Relaxed structures: Sb4Se3Te3

In Sb4Se3Te3, every Sb atom was replaced by Sc or Bi. Each began in the structure of Sb4Se3Te3, and the atoms and the lattice relaxed within its symmetry.

Sb4Se3Te3 (R-3m), relaxed in rev-vdW-DF2 (VASP):
{"group": "R-3m", "cell": {"a": 4.192, "c": 58.678}, "sites": [["Sb", "6c", 0, 0, 0.1975], ["Sb", "6c", 0, 0, 0.2985], ["Se", "3b", 0, 0, 0.5], ["Se", "6c", 0, 0, 0.3939], ["Te", "3a", 0, 0, 0], ["Te", "6c", 0, 0, 0.1057]]}

Sc4Se3Te3 (R-3m), relaxed in rev-vdW-DF2 (VASP):
{"group": "R-3m", "cell": {"a": 3.973, "c": 58.429}, "sites": [["Sc", "6c", 0, 0, 0.1957], ["Sc", "6c", 0, 0, 0.2995], ["Se", "3b", 0, 0, 0.5], ["Se", "6c", 0, 0, 0.3889], ["Te", "3a", 0, 0, 0], ["Te", "6c", 0, 0, 0.1096]]}

Bi4Se3Te3 (R-3m), relaxed in r2SCAN+D3(BJ) (VASP):
{"group": "R-3m", "cell": {"a": 4.271, "c": 60.482}, "sites": [["Bi", "6c", 0, 0, 0.1975], ["Bi", "6c", 0, 0, 0.2986], ["Se", "3b", 0, 0, 0.5], ["Se", "6c", 0, 0, 0.3926], ["Te", "3a", 0, 0, 0], ["Te", "6c", 0, 0, 0.1066]]}

Bi4Se3Te3 (R-3m), relaxed in rev-vdW-DF2 (VASP):
{"group": "R-3m", "cell": {"a": 4.3, "c": 59.463}, "sites": [["Bi", "6c", 0, 0, 0.1981], ["Bi", "6c", 0, 0, 0.298], ["Se", "3b", 0, 0, 0.5], ["Se", "6c", 0, 0, 0.3942], ["Te", "3a", 0, 0, 0], ["Te", "6c", 0, 0, 0.1052]]}
